Crystal record: AgCuAl2O4 (P-6m2)

The starting structure is that of CuAlO2 (P6_3/mmc), with 1/2 of the Cu replaced by Ag in one ordered arrangement.

How was it computed?
GPAW relaxed the cell in PBE, with GPAW's PBE PAW data sets, plane waves to 800 eV, Gaussian smearing of 0.02 eV. That geometry also served for PBE+D4 (VASP). A copy was also relaxed with the machine-learned potential SevenNet-l3i5.

Where are the atoms?
The crystal is hexagonal (P-6m2). Its primitive cell in fractional coordinates:
a, b, c = 2.907, 2.907, 11.91 Å; α, β, γ = 90°, 90°, 120°
O 0.3333 0.6667 0.1787
O 0.6667 0.3333 0.6589
O 0.3333 0.6667 0.8213
O 0.6667 0.3333 0.3411
Al 0 0 0.7402
Al 0 0 0.2598
Cu 0.6667 0.3333 0.5
Ag 0.3333 0.6667 0

Al has 6 O at 1.94 Å.

What does the calculation predict?
Property | Method and value
Band gap (eV) | PBE gives 1.04, PBE+D4 gives 1.03
Formation energy (eV/atom) | PBE gives −1.971, SevenNet-l3i5 gives −2.017
Volume per atom (Å³) | PBE gives 10.89, SevenNet-l3i5 gives 10.84
Bulk modulus (GPa) | PBE gives 161, SevenNet-l3i5 gives 157
Harmonic-mean electron mass (m_e) | PBE gives 0.649, PBE+D4 gives 0.649
Mean electronic permittivity | PBE+D4 gives 5.67
Shear modulus (GPa) | PBE gives 67, SevenNet-l3i5 gives 56
Highest TO phonon at Γ (cm⁻¹) | PBE gives 788, SevenNet-l3i5 gives 729

In PBE the gap is indirect; the valence edge is mainly Cu d.

What is known of its stability?
At 0 K, PBE finds no imaginary vibration at the zone centre.

Computing times, on virtual CPUs of a shared server
Method | k-points | One run
PBE (GPAW) | 10×10×2 | 1.8 min on 2 CPUs
PBE+D4 (VASP) | 10×10×2 | not given
SevenNet-l3i5 | n/a | under 1 s on 1 CPU
One run is the wall time to compute the 8-atom cell from scratch, at fixed geometry with those k-points, plus any analysis of its bands, orbitals and charges, which differs between methods.